Relaxed structures: SnSi4C5

A uniaxial stress strained SnSi4C5 along [11-20]. Positive strain is tensile. Indices refer to the conventional cell of the ordered crystal (P3m1). The atoms and the rest of the lattice relaxed, so that the only stress is the imposed one.

SnSi4C5 (P3m1), relaxed in PBEsol (VASP):
{"group": "P3m1", "cell": {"a": 3.175, "c": 13.067}, "sites": [["C", "1a", 0, 0, 0.5675], ["C", "1a", 0, 0, 0.9503], ["C", "1b", "1/3", "2/3", 0.1416], ["C", "1b", "1/3", "2/3", 0.7581], ["C", "1c", "2/3", "1/3", 0.3294], ["Si", "1a", 0, 0, 0.8052], ["Si", "1b", "1/3", "2/3", 0.6129], ["Si", "1b", "1/3", "2/3", 0.997], ["Si", "1c", "2/3", "1/3", 0.1883], ["Sn", "1a", 0, 0, 0.3997]]}

SnSi4C5 (P3m1), relaxed in PBE+D3(BJ) (CP2K):
{"group": "P3m1", "cell": {"a": 3.173, "c": 13.056}, "sites": [["C", "1a", 0, 0, 0.5682], ["C", "1a", 0, 0, 0.9504], ["C", "1b", "1/3", "2/3", 0.1413], ["C", "1b", "1/3", "2/3", 0.7584], ["C", "1c", "2/3", "1/3", 0.3287], ["Si", "1a", 0, 0, 0.8056], ["Si", "1b", "1/3", "2/3", 0.6136], ["Si", "1b", "1/3", "2/3", 0.9971], ["Si", "1c", "2/3", "1/3", 0.1878], ["Sn", "1a", 0, 0, 0.3989]]}

SnSi4C5 (P3m1), +1.5% uniaxial strain along [11-20], relaxed in PBEsol (VASP):
{"group": "Cm", "cell": {"a": 5.48, "b": 3.222, "c": 13.048, "beta": 90.21}, "sites": [["C", "2a", 0.0006, 0, 0.4325], ["C", "2a", 0.1663, 0.5, 0.6702], ["C", "2a", 0.332, 0, 0.8582], ["C", "2a", 0.3353, 0, 0.2419], ["C", "2a", 0.4975, 0.5, 0.0495], ["Si", "2a", 0.0002, 0, 0.1949], ["Si", "2a", 0.1662, 0.5, 0.8117], ["Si", "2a", 0.3317, 0, 0.003], ["Si", "2a", 0.3349, 0, 0.3873], ["Sn", "2a", 0.002, 0, 0.6007]]}

SnSi4C5 (P3m1), +1.5% uniaxial strain along [11-20], relaxed in PBE+D3(BJ) (CP2K):
{"group": "Cm", "cell": {"a": 5.479, "b": 3.221, "c": 13.04, "beta": 90.21}, "sites": [["C", "2a", 0.0007, 0, 0.4318], ["C", "2a", 0.1663, 0.5, 0.671], ["C", "2a", 0.332, 0, 0.8585], ["C", "2a", 0.3351, 0, 0.2415], ["C", "2a", 0.4977, 0.5, 0.0495], ["Si", "2a", 0.0002, 0, 0.1945], ["Si", "2a", 0.1662, 0.5, 0.8122], ["Si", "2a", 0.3318, 0, 0.003], ["Si", "2a", 0.3348, 0, 0.3866], ["Sn", "2a", 0.0019, 0, 0.6014]]}

SnSi4C5 (P3m1), +3% uniaxial strain along [11-20], relaxed in PBEsol (VASP):
{"group": "Cm", "cell": {"a": 5.46, "b": 3.27, "c": 13.028, "beta": 90.44}, "sites": [["C", "2a", 0.0014, 0, 0.4325], ["C", "2a", 0.166, 0.5, 0.6699], ["C", "2a", 0.3306, 0, 0.858], ["C", "2a", 0.3372, 0, 0.2418], ["C", "2a", 0.4949, 0.5, 0.0494], ["Si", "2a", 0.0004, 0, 0.195], ["Si", "2a", 0.1656, 0.5, 0.8117], ["Si", "2a", 0.33, 0, 0.0031], ["Si", "2a", 0.3365, 0, 0.3875], ["Sn", "2a", 0.0041, 0, 0.601]]}

SnSi4C5 (P3m1), +3% uniaxial strain along [11-20], relaxed in PBE+D3(BJ) (CP2K):
{"group": "Cm", "cell": {"a": 5.461, "b": 3.269, "c": 13.023, "beta": 90.41}, "sites": [["C", "2a", 0.0014, 0, 0.4318], ["C", "2a", 0.1659, 0.5, 0.6707], ["C", "2a", 0.3308, 0, 0.8583], ["C", "2a", 0.3369, 0, 0.2415], ["C", "2a", 0.4953, 0.5, 0.0493], ["Si", "2a", 0.0005, 0, 0.1946], ["Si", "2a", 0.1656, 0.5, 0.8122], ["Si", "2a", 0.3302, 0, 0.003], ["Si", "2a", 0.3363, 0, 0.3868], ["Sn", "2a", 0.0038, 0, 0.6018]]}

SnSi4C5 (P3m1), +4.5% uniaxial strain along [11-20], relaxed in PBEsol (VASP):
{"group": "Cm", "cell": {"a": 5.44, "b": 3.318, "c": 13.008, "beta": 90.67}, "sites": [["C", "2a", 0.0023, 0, 0.4326], ["C", "2a", 0.1656, 0.5, 0.6696], ["C", "2a", 0.3292, 0, 0.8578], ["C", "2a", 0.3392, 0, 0.2418], ["C", "2a", 0.4923, 0.5, 0.0492], ["Si", "2a", 0.0008, 0, 0.1951], ["Si", "2a", 0.1649, 0.5, 0.8117], ["Si", "2a", 0.3282, 0, 0.0031], ["Si", "2a", 0.3381, 0, 0.3877], ["Sn", "2a", 0.0061, 0, 0.6014]]}

SnSi4C5 (P3m1), +4.5% uniaxial strain along [11-20], relaxed in PBE+D3(BJ) (CP2K):
{"group": "Cm", "cell": {"a": 5.443, "b": 3.316, "c": 13.006, "beta": 90.63}, "sites": [["C", "2a", 0.0023, 0, 0.4319], ["C", "2a", 0.1655, 0.5, 0.6704], ["C", "2a", 0.3295, 0, 0.8581], ["C", "2a", 0.3388, 0, 0.2414], ["C", "2a", 0.4929, 0.5, 0.0492], ["Si", "2a", 0.0008, 0, 0.1947], ["Si", "2a", 0.1649, 0.5, 0.8122], ["Si", "2a", 0.3285, 0, 0.003], ["Si", "2a", 0.3379, 0, 0.387], ["Sn", "2a", 0.0056, 0, 0.6021]]}

SnSi4C5 (P3m1), +4.5% uniaxial strain along [11-20], other dimensions held, relaxed in PBEsol (VASP):
{"group": "Cm", "cell": {"a": 5.499, "b": 3.318, "c": 13.067, "beta": 90.0}, "sites": [["C", "2a", 0.0006, 0, 0.5674], ["C", "2a", 0.1666, 0.5, 0.3305], ["C", "2a", 0.3305, 0, 0.1422], ["C", "2a", 0.337, 0, 0.7582], ["C", "2a", 0.4939, 0.5, 0.9507], ["Si", "2a", 0.0004, 0, 0.8049], ["Si", "2a", 0.1658, 0.5, 0.1884], ["Si", "2a", 0.3294, 0, 0.997], ["Si", "2a", 0.3359, 0, 0.6123], ["Sn", "2a", 0.0066, 0, 0.3984]]}

SnSi4C5 (P3m1), +4.5% uniaxial strain along [11-20], other dimensions held, relaxed in PBE+D3(BJ) (CP2K):
{"group": "Cm", "cell": {"a": 5.497, "b": 3.316, "c": 13.056, "beta": 90.0}, "sites": [["C", "2a", 0.0008, 0, 0.5681], ["C", "2a", 0.1664, 0.5, 0.3297], ["C", "2a", 0.3307, 0, 0.1419], ["C", "2a", 0.3369, 0, 0.7586], ["C", "2a", 0.4943, 0.5, 0.9508], ["Si", "2a", 0.0004, 0, 0.8053], ["Si", "2a", 0.1657, 0.5, 0.1879], ["Si", "2a", 0.3295, 0, 0.997], ["Si", "2a", 0.3359, 0, 0.613], ["Sn", "2a", 0.0061, 0, 0.3977]]}
